Relaxed structures: CuGaO2

Biaxial strain was applied to CuGaO2 in the (11-20) plane. Positive strain is tensile. The atoms and the rest of the lattice relaxed, so that the only stress is the imposed one.

CuGaO2 (P63/mmc), -1% biaxial strain in the (11-20) plane, relaxed in LDA (VASP):
{"group": "Cmcm", "cell": {"a": 2.967, "b": 5.045, "c": 11.206}, "sites": [["Cu", "4c", 0, 0.333, 0.75], ["Ga", "4a", 0, 0, 0], ["O", "8f", 0, 0.3338, 0.5886]]}

CuGaO2 (P63/mmc), -0.5% biaxial strain in the (11-20) plane, relaxed in LDA (VASP):
{"group": "Cmcm", "cell": {"a": 2.954, "b": 5.071, "c": 11.263}, "sites": [["Cu", "4c", 0, 0.3332, 0.75], ["Ga", "4a", 0, 0, 0], ["O", "8f", 0, 0.3335, 0.5887]]}

CuGaO2 (P63/mmc), +0.5% biaxial strain in the (11-20) plane, relaxed in LDA (VASP):
{"group": "Cmcm", "cell": {"a": 2.93, "b": 5.122, "c": 11.376}, "sites": [["Cu", "4c", 0, 0.3335, 0.25], ["Ga", "4a", 0, 0, 0], ["O", "8f", 0, 0.3332, 0.089]]}

CuGaO2 (P63/mmc), +1% biaxial strain in the (11-20) plane, relaxed in LDA (VASP):
{"group": "Cmcm", "cell": {"a": 2.919, "b": 5.147, "c": 11.432}, "sites": [["Cu", "4c", 0, 0.3337, 0.25], ["Ga", "4a", 0, 0, 0], ["O", "8f", 0, 0.3331, 0.0891]]}

CuGaO2 (P63/mmc), +1% biaxial strain in the (11-20) plane, other dimensions held, relaxed in LDA (VASP):
{"group": "Cmcm", "cell": {"a": 2.942, "b": 5.147, "c": 11.432}, "sites": [["Cu", "4c", 0, 0.3336, 0.25], ["Ga", "4a", 0, 0, 0], ["O", "8f", 0, 0.3332, 0.0889]]}
